Crystal record: La5Pb2O12 (C2/m)

La5Pb2O12 was built from La5Sn2O12 (C2/m) by replacing Sn by Pb.

The geometry is from r2SCAN (our DFT code, 500 eV cutoff) under symmetry constraints. Values from the hybrid HSE06 (our DFT code), PBEsol (our DFT code) and the machine-learned potential SevenNet-0 follow a separate relaxation.

Computing times, on virtual CPUs of a shared AMD EPYC server
Method | k-points | One run
r2SCAN (our DFT code) | 6×6×5 | 1.7 min on 2 CPUs
r2SCAN (VASP) | 6×6×5 | not given
PBEsol (our DFT code) | 6×6×5 | 1.9 min on 1 CPU
r2SCAN+rVV10 (our DFT code) | 6×6×5 | 47 s on 2 CPUs
HSE06 (our DFT code) | 6×6×5 | 62 s on 12 CPUs
HISS (our DFT code) | 6×6×5 | 64 s on 12 CPUs
SevenNet-0 | n/a | under 1 s on 1 CPU
One run is the wall time to compute the 19-atom cell from scratch, at fixed geometry with those k-points, plus any analysis of its bands, orbitals and charges, which differs between methods.

HSE06 tends to make a metal's bands too wide and its moments too large, so a GGA is often nearer to measurement. The density of states is a broadened average over interpolated bands, and can be 20% or more from the value at the Fermi level itself.

The crystal is monoclinic, C2/m (No. 12), with a = 13.205 Å, b = 6.349 Å, c = 7.818 Å, β = 107.2°. Its sites are O 4i (0.0006, 0, 0.308), 4i (0.5017, 0, 0.309), 8j (0.1561, 0.248, 0.075), 8j (0.3309, 0.231, 0.412); Pb 4h (0, 0.244, 1/2); La 2a (0, 0, 0), 4i (0.3034, 0, 0.664), 4i (0.3032, 0, 0.139).

At 0 K, SevenNet-0 finds no imaginary vibration at the zone centre.

Property | Method and value
Formation energy (eV/atom) | r2SCAN gives −2.733, HSE06 gives −2.525, PBEsol gives −2.561, SevenNet-0 gives −2.604
Volume per atom (Å³) | r2SCAN gives 16.48, HSE06 gives 16.32, PBEsol gives 16.15, SevenNet-0 gives 16.73
Bulk modulus (GPa) | SevenNet-0 gives 109
Density of states within 0.4 eV of E_F (states/eV per atom) | r2SCAN gives 0.96, HSE06 gives 0.68, PBEsol gives 0.92

It has no band gap in r2SCAN, and the states at the Fermi level are mainly O p. It has none in HSE06 or HISS either.